Relaxed structures: Cd3SSe2

In Cd3SSe2, every Cd atom was replaced by Zn or Hg. Each began in the structure of Cd3SSe2, and the atoms and the lattice relaxed within its symmetry.

Cd3SSe2 (I-4m2), relaxed in r2SCAN (our DFT code):
{"group": "I-4m2", "cell": {"a": 4.28, "c": 18.114}, "sites": [["Cd", "2a", 0, 0, 0], ["Cd", "4e", 0, 0, 0.3279], ["S", "2d", 0, 0.5, 0.75], ["Se", "4f", 0, 0.5, 0.0861]]}

Cd3SSe2 (I-4m2), relaxed in PBEsol+D3(BJ) (GPAW):
{"group": "I-4m2", "cell": {"a": 4.195, "c": 17.745}, "sites": [["Cd", "2a", 0, 0, 0], ["Cd", "4e", 0, 0, 0.3277], ["S", "2d", 0, 0.5, 0.75], ["Se", "4f", 0, 0.5, 0.0862]]}

Cd3SSe2 (I-4m2), relaxed in HSE06 (our DFT code):
{"group": "I-4m2", "cell": {"a": 4.283, "c": 18.168}, "sites": [["Cd", "2a", 0, 0, 0], ["Cd", "4e", 0, 0, 0.328], ["S", "2d", 0, 0.5, 0.75], ["Se", "4f", 0, 0.5, 0.0861]]}

Cd3SSe2 (I-4m2), relaxed in LDA (CP2K):
{"group": "I-4m2", "cell": {"a": 4.218, "c": 17.845}, "sites": [["Cd", "2a", 0, 0, 0], ["Cd", "4e", 0, 0, 0.3282], ["S", "2d", 0, 0.5, 0.75], ["Se", "4f", 0, 0.5, 0.0859]]}

Zn3SSe2 (I-4m2), relaxed in r2SCAN (our DFT code):
{"group": "I-4m2", "cell": {"a": 3.943, "c": 16.7}, "sites": [["S", "2d", 0, 0.5, 0.75], ["Se", "4f", 0, 0.5, 0.0862], ["Zn", "2a", 0, 0, 0], ["Zn", "4e", 0, 0, 0.3275]]}

Zn3SSe2 (I-4m2), relaxed in PBEsol+D3(BJ) (GPAW):
{"group": "I-4m2", "cell": {"a": 3.883, "c": 16.434}, "sites": [["S", "2d", 0, 0.5, 0.75], ["Se", "4f", 0, 0.5, 0.0863], ["Zn", "2a", 0, 0, 0], ["Zn", "4e", 0, 0, 0.3273]]}

Zn3SSe2 (I-4m2), relaxed in LDA (CP2K):
{"group": "I-4m2", "cell": {"a": 3.888, "c": 16.463}, "sites": [["S", "2d", 0, 0.5, 0.75], ["Se", "4f", 0, 0.5, 0.0863], ["Zn", "2a", 0, 0, 0], ["Zn", "4e", 0, 0, 0.3273]]}

Hg3SSe2 (I-4m2), relaxed in r2SCAN (our DFT code):
{"group": "I-4m2", "cell": {"a": 4.316, "c": 18.259}, "sites": [["Hg", "2a", 0, 0, 0], ["Hg", "4e", 0, 0, 0.3278], ["S", "2d", 0, 0.5, 0.75], ["Se", "4f", 0, 0.5, 0.0861]]}

Hg3SSe2 (I-4m2), relaxed in PBEsol+D3(BJ) (GPAW):
{"group": "I-4m2", "cell": {"a": 4.251, "c": 17.953}, "sites": [["Hg", "2a", 0, 0, 0], ["Hg", "4e", 0, 0, 0.3277], ["S", "2d", 0, 0.5, 0.75], ["Se", "4f", 0, 0.5, 0.0861]]}

Hg3SSe2 (I-4m2), relaxed in HSE06 (our DFT code):
{"group": "I-4m2", "cell": {"a": 4.307, "c": 18.29}, "sites": [["Hg", "2a", 0, 0, 0], ["Hg", "4e", 0, 0, 0.3281], ["S", "2d", 0, 0.5, 0.75], ["Se", "4f", 0, 0.5, 0.086]]}

Hg3SSe2 (I-4m2), relaxed in LDA (CP2K):
{"group": "I-4m2", "cell": {"a": 4.247, "c": 17.951}, "sites": [["Hg", "2a", 0, 0, 0], ["Hg", "4e", 0, 0, 0.3278], ["S", "2d", 0, 0.5, 0.75], ["Se", "4f", 0, 0.5, 0.0861]]}

Hg3SSe2 (I-4m2), held on the lattice of Cd3SSe2, relaxed in r2SCAN (our DFT code):
{"group": "I-4m2", "cell": {"a": 4.28, "c": 18.115}, "sites": [["Hg", "2a", 0, 0, 0], ["Hg", "4e", 0, 0, 0.3277], ["S", "2d", 0, 0.5, 0.75], ["Se", "4f", 0, 0.5, 0.0861]]}

Hg3SSe2 (I-4m2), held on the lattice of Cd3SSe2, relaxed in PBEsol+D3(BJ) (GPAW):
{"group": "I-4m2", "cell": {"a": 4.195, "c": 17.745}, "sites": [["Hg", "2a", 0, 0, 0], ["Hg", "4e", 0, 0, 0.3275], ["S", "2d", 0, 0.5, 0.75], ["Se", "4f", 0, 0.5, 0.0861]]}

Hg3SSe2 (I-4m2), held on the lattice of Cd3SSe2, relaxed in HSE06 (our DFT code):
{"group": "I-4m2", "cell": {"a": 4.283, "c": 18.168}, "sites": [["Hg", "2a", 0, 0, 0], ["Hg", "4e", 0, 0, 0.328], ["S", "2d", 0, 0.5, 0.75], ["Se", "4f", 0, 0.5, 0.086]]}

Hg3SSe2 (I-4m2), held on the lattice of Cd3SSe2, relaxed in LDA (CP2K):
{"group": "I-4m2", "cell": {"a": 4.218, "c": 17.846}, "sites": [["Hg", "2a", 0, 0, 0], ["Hg", "4e", 0, 0, 0.3277], ["S", "2d", 0, 0.5, 0.75], ["Se", "4f", 0, 0.5, 0.0861]]}
